Relaxed structures: TaNb2CN2

One point defect at a time was put into TaNb2CN2: C vacancy; Nb vacancy. The perfect cell has 30 atoms. Its lattice was held, and the atoms relaxed.

A neutral C vacancy in TaNb2CN2 (Immm), 30-atom cell, relaxed in PBEsol (VASP):
{"group": "C2/m", "cell": {"a": 10.337, "b": 9.35, "c": 7.631, "beta": 119.63}, "sites": [["C", "4i", 0.1035, 0.5, 0.402], ["C", "4i", 0.1992, 0, 0.7991], ["N", "4g", 0, 0.3375, 0], ["N", "8j", 0.0997, 0.1647, 0.4021], ["N", "8j", 0.1973, 0.3319, 0.8023], ["Nb", "4h", 0, 0.3412, 0.5], ["Nb", "8j", 0.0958, 0.1575, 0.9043], ["Nb", "8j", 0.1985, 0.3365, 0.2975], ["Ta", "2c", 0, 0, 0.5], ["Ta", "4i", 0.1041, 0.5, 0.9], ["Ta", "4i", 0.1953, 0, 0.2942]]}

A neutral Nb vacancy in TaNb2CN2 (Immm), 30-atom cell, relaxed in PBEsol (VASP):
29
Lattice="-2.1989 -4.6772 4.6752 -2.1989 -4.6772 -4.6752 4.3978 -6.2363 0" pbc="T T T"
Nb -0.115 -7.776 -3.17
N -2.165 -4.662 -3.155
N -0.013 -12.413 -1.558
N 0.013 -6.296 -1.558
N 0 -9.354 -1.542
Nb 2.179 -9.449 -1.469
Nb -2.179 -9.26 -1.469
Nb 2.214 -6.188 -1.511
N -0.038 -3.083 -1.523
Ta 0.016 -13.96 -0.047
Ta 0.058 -10.966 -0.029
C -2.183 -10.904 -0.022
C -2.212 -7.777 -0.009
C 2.183 -7.804 -0.022
Ta -0.058 -7.743 -0.029
C -2.185 -4.695 -0.009
Ta -0.016 -4.749 -0.047
C 2.199 -4.677 0.036
Ta 0 -1.559 0.083
Nb -2.199 -6.236 1.411
N 0 -9.354 1.494
Nb 2.314 -6.255 1.505
N -0.034 -3.134 1.52
N -0.014 -12.465 1.555
Nb -2.233 -9.423 1.599
Nb 2.233 -9.286 1.599
N 0.014 -6.244 1.555
Nb -0.015 -7.844 3.164
N -2.161 -4.713 3.153
